Relaxed structures: InGaAlP3

Biaxial strain was applied to InGaAlP3 in the (10-10) plane. Positive strain is tensile. Indices refer to the conventional cell of the ordered crystal (P3m1). The atoms and the rest of the lattice relaxed, so that the only stress is the imposed one.

InGaAlP3 (P3m1), -1% biaxial strain in the (10-10) plane, relaxed in PBEsol (VASP):
{"group": "Cm", "cell": {"a": 6.898, "b": 3.915, "c": 19.217, "beta": 90.32}, "sites": [["Al", "2a", 0.1662, 0.5, 0.3397], ["Al", "2a", 0.4995, 0.5, 0.9992], ["Ga", "2a", 0.3329, 0, 0.6595], ["Ga", "2a", 0.4996, 0.5, 0.5], ["In", "2a", 0.1656, 0.5, 0.8306], ["In", "2a", 0.3321, 0, 0.171], ["P", "2a", 0.0006, 0, 0.1209], ["P", "2a", 0.0006, 0, 0.622], ["P", "2a", 0.1672, 0.5, 0.4621], ["P", "2a", 0.1674, 0.5, 0.962], ["P", "2a", 0.334, 0, 0.7808], ["P", "2a", 0.3341, 0, 0.3023]]}

InGaAlP3 (P3m1), +1% biaxial strain in the (10-10) plane, relaxed in PBEsol (VASP):
{"group": "Cm", "cell": {"a": 6.802, "b": 3.994, "c": 19.606, "beta": 90.32}, "sites": [["Al", "2a", 0.0003, 0, 0.0002], ["Al", "2a", 0.1671, 0.5, 0.6599], ["Ga", "2a", 0.0005, 0, 0.4994], ["Ga", "2a", 0.3338, 0, 0.3399], ["In", "2a", 0.1678, 0.5, 0.1692], ["In", "2a", 0.3344, 0, 0.8288], ["P", "2a", 0.1658, 0.5, 0.0386], ["P", "2a", 0.1662, 0.5, 0.5384], ["P", "2a", 0.3325, 0, 0.6983], ["P", "2a", 0.3327, 0, 0.2195], ["P", "2a", 0.4993, 0.5, 0.8794], ["P", "2a", 0.4995, 0.5, 0.3784]]}

InGaAlP3 (P3m1), +2% biaxial strain in the (10-10) plane, relaxed in PBEsol (VASP):
{"group": "Cm", "cell": {"a": 6.757, "b": 4.033, "c": 19.8, "beta": 90.63}, "sites": [["Al", "2a", 0.0007, 0, 0], ["Al", "2a", 0.1677, 0.5, 0.6597], ["Ga", "2a", 0.0009, 0, 0.4992], ["Ga", "2a", 0.3341, 0, 0.3396], ["In", "2a", 0.1686, 0.5, 0.1691], ["In", "2a", 0.3356, 0, 0.8287], ["P", "2a", 0.1651, 0.5, 0.0388], ["P", "2a", 0.1658, 0.5, 0.5386], ["P", "2a", 0.3318, 0, 0.2196], ["P", "2a", 0.332, 0, 0.6986], ["P", "2a", 0.4988, 0.5, 0.8796], ["P", "2a", 0.4989, 0.5, 0.3786]]}

InGaAlP3 (P3m1), +2% biaxial strain in the (10-10) plane, other dimensions held, relaxed in PBEsol (VASP):
{"group": "Cm", "cell": {"a": 6.849, "b": 4.033, "c": 19.8, "beta": 90.0}, "sites": [["Al", "2a", 0.0005, 0, 0.0001], ["Al", "2a", 0.1669, 0.5, 0.6599], ["Ga", "2a", 0.0004, 0, 0.4993], ["Ga", "2a", 0.3341, 0, 0.3396], ["In", "2a", 0.1685, 0.5, 0.1693], ["In", "2a", 0.335, 0, 0.8291], ["P", "2a", 0.1656, 0.5, 0.0386], ["P", "2a", 0.1658, 0.5, 0.5385], ["P", "2a", 0.332, 0, 0.6985], ["P", "2a", 0.3326, 0, 0.2193], ["P", "2a", 0.4991, 0.5, 0.8794], ["P", "2a", 0.4995, 0.5, 0.3784]]}
